Relaxed structures: FeCoNi2

One point defect at a time was put into FeCoNi2: Ni vacancy; Fe-on-Ni antisite. The perfect cell has 32 atoms. Its lattice was held, and the atoms relaxed.

FeCoNi2 (P4/mmm), spin-polarized, relaxed in r2SCAN:
{"group": "P4/mmm", "cell": {"a": 3.482, "c": 3.582}, "sites": [["Co", "1c", 0.5, 0.5, 0], ["Fe", "1a", 0, 0, 0], ["Ni", "2e", 0, 0.5, 0.5]]}

A neutral Ni vacancy in FeCoNi2 (P4/mmm), 32-atom cell, spin-polarized, relaxed in r2SCAN:
{"group": "Fmmm", "cell": {"a": 7.165, "b": 13.927, "c": 13.927}, "sites": [["Co", "16k", 0.25, 0.125, 0.25], ["Co", "16o", 0.2434, 0.1227, 0.5], ["Fe", "16j", 0.25, 0.25, 0.1246], ["Fe", "16n", 0.2474, 0, 0.3751], ["Ni", "4a", 0, 0, 0], ["Ni", "8c", 0, 0.25, 0.25], ["Ni", "8h", 0, 0.2495, 0], ["Ni", "8i", 0, 0, 0.2501], ["Ni", "16m", 0, 0.1243, 0.1239], ["Ni", "16m", 0, 0.1245, 0.376]]}

A neutral Ni vacancy in FeCoNi2 (P4/mmm), 32-atom cell, spin-polarized, relaxed in PBEsol:
{"group": "Fmmm", "cell": {"a": 7.105, "b": 13.804, "c": 13.804}, "sites": [["Co", "16k", 0.25, 0.1245, 0.25], ["Co", "16o", 0.2455, 0.1236, 0.5], ["Fe", "16j", 0.25, 0.25, 0.1251], ["Fe", "16n", 0.2448, 0, 0.3771], ["Ni", "4a", 0, 0, 0], ["Ni", "8c", 0, 0.25, 0.25], ["Ni", "8h", 0, 0.2495, 0], ["Ni", "8i", 0, 0, 0.2499], ["Ni", "16m", 0, 0.1245, 0.1247], ["Ni", "16m", 0, 0.1251, 0.3754]]}

A neutral Fe-on-Ni antisite in FeCoNi2 (P4/mmm), 32-atom cell, spin-polarized, relaxed in r2SCAN:
{"group": "Fmmm", "cell": {"a": 7.165, "b": 13.927, "c": 13.927}, "sites": [["Co", "16k", 0.25, 0.1256, 0.25], ["Co", "16o", 0.2484, 0.1237, 0], ["Fe", "4b", 0, 0, 0.5], ["Fe", "16j", 0.25, 0.25, 0.1246], ["Fe", "16n", 0.2436, 0, 0.1275], ["Ni", "4a", 0, 0, 0], ["Ni", "8c", 0, 0.25, 0.25], ["Ni", "8h", 0, 0.2489, 0.5], ["Ni", "8i", 0, 0, 0.2507], ["Ni", "16m", 0, 0.1247, 0.3736], ["Ni", "16m", 0, 0.1258, 0.1258]]}

A neutral Fe-on-Ni antisite in FeCoNi2 (P4/mmm), 32-atom cell, spin-polarized, relaxed in PBEsol:
{"group": "Fmmm", "cell": {"a": 7.105, "b": 13.804, "c": 13.804}, "sites": [["Co", "16k", 0.25, 0.1252, 0.25], ["Co", "16o", 0.2495, 0.1246, 0], ["Fe", "4b", 0, 0, 0.5], ["Fe", "16j", 0.25, 0.25, 0.1251], ["Fe", "16n", 0.2481, 0, 0.1256], ["Ni", "4a", 0, 0, 0], ["Ni", "8c", 0, 0.25, 0.25], ["Ni", "8h", 0, 0.2491, 0.5], ["Ni", "8i", 0, 0, 0.2502], ["Ni", "16m", 0, 0.1252, 0.3741], ["Ni", "16m", 0, 0.1255, 0.1252]]}
